Crystal record: MnW3Co2Ni2 (Fmm2)

This crystal was derived from Mn2CoNi (Pmmm; itself made from NiFe by substitution) by replacing 75% of the Mn by W in an ordered pattern.

VASP relaxed the cell in LDA, with PBE PAW potentials (Mn_pv, Co, Ni, W_sv), a 500 eV cutoff, Gaussian smearing of 0.1 eV. That geometry also served for r2SCAN (our DFT code). A copy was also relaxed with the machine-learned potential MACE-MPA-0.

Computing times, on virtual CPUs of a shared Intel Xeon (Granite Rapids) server
Method | k-points | One run
LDA (VASP) | 9×9×9 | not given
r2SCAN (our DFT code) | 9×9×9 | 6.3 min on 2 CPUs
MACE-MPA-0 | n/a | under 1 s on 1 CPU
One run is the wall time to compute the 8-atom cell from scratch, at fixed geometry with those k-points, plus any analysis of its bands, orbitals and charges, which differs between methods.

The density of states is a broadened average over interpolated bands, and can be 20% or more from the value at the Fermi level itself. The properties listed below are for a state with no moment on Co, Mn or Ni. The formation energy's elemental references include antiferromagnetic fcc Mn.

The crystal is orthorhombic (Fmm2). Its primitive cell in POSCAR format:
MnW3Co2Ni2
1.0
-2.5604 3.6541 0
-2.5604 -3.6541 0
2.5604 0 5.1073
W Mn Co Ni
3 1 2 2
Direct
0.3853 0.3853 0.7706
0.8622 0.8622 0.7244
0.1271 0.1271 0.2542
0.6246 0.6246 0.2491
0.2467 0.7467 0.4934
0.7467 0.2467 0.4934
0.0037 0.5037 0.0075
0.5037 0.0037 0.0075

Formation energy (eV/atom): LDA gives −0.021, MACE-MPA-0 gives 0.006
Volume per atom (Å³): LDA gives 11.95, MACE-MPA-0 gives 12.73
Bulk modulus (GPa): MACE-MPA-0 gives 235
Density of states within 0.4 eV of E_F (states/eV per atom): LDA gives 0.96, r2SCAN gives 0.85

It has no band gap in LDA, and the states at the Fermi level are mainly Co d, Mn d and Ni d.

At 0 K, MACE-MPA-0 finds no imaginary vibration in a supercell of 64 atoms. Its LDA energy of mixing from Mn2CoNi and W2CoNi in the Pmmm structure is −11 meV/atom.